Crystal record: La2Pt2Mg (Immm)

This crystal was modelled from La2Ni2Zn (Immm) by replacing Ni by Pt, then replacing Zn by Mg.

Method
Structure relaxed by PBEsol in our DFT code. Relaxed separately: the hybrid HSE06 (our DFT code), the machine-learned potential SevenNet-0 and r2SCAN (our DFT code).

Computing times, on virtual CPUs of a shared AMD EPYC server
Method | k-points | One run
PBEsol (our DFT code) | 10×10×10 | 77 s on 1 CPU
MS-B86bl (VASP) | 10×10×10 | not given
r2SCAN (our DFT code) | 10×10×10 | 42 s on 1 CPU
HSE06 (our DFT code) | 8×8×8 | 46 s on 8 CPUs
SevenNet-0 | n/a | under 1 s on 1 CPU
One run is the wall time to compute the 5-atom cell from scratch, at fixed geometry with those k-points, plus any analysis of its bands, orbitals and charges, which differs between methods.

HSE06 tends to make a metal's bands too wide and its moments too large, so a GGA is often nearer to measurement. The density of states is a broadened average over interpolated bands, and can be 20% or more from the value at the Fermi level itself.

Structure
The crystal is orthorhombic (Immm). Its primitive cell in JSON:
{"lattice_angstrom": [[-2.3011, 2.9309, 4.2778], [2.3011, -2.9309, 4.2778], [2.301, 2.9307, -4.2778]], "species": ["Pt", "Pt", "Mg", "La", "La"], "fractional": [[0.2594, 0.0, 0.2595], [0.7406, 0.0, 0.7405], [0.0, 0.5, 0.5], [0.3028, 0.3028, 0.0], [0.6972, 0.6972, 0.0]]}

Stability
At 0 K, PBEsol finds no imaginary vibration at the zone centre.

Properties
Property | PBEsol | HSE06 | SevenNet-0 | r2SCAN
Formation energy (eV/atom) | −0.888 | −1.043 | −0.995 | −0.992
Volume per atom (Å³) | 23.08 | 23.85 | 24.52 | 23.93
Bulk modulus (GPa) | 88 | 83 | 82 | 83
Density of states at E_F (states/eV per atom) | 0.68 | 0.46 | n/a | 0.68
Shear modulus (GPa) | 29 | 31 | 14 | 25
Debye temperature from elasticity (K) | 201 | 207 | 144 | 189
Highest phonon at Γ (cm⁻¹) | 272 | 258 | 232 | 259

It has no band gap in PBEsol, and the states at the Fermi level are mainly La d. It has none in HSE06 either. LDA in the program GPAW has no result, as it didn't converge within the allowed steps.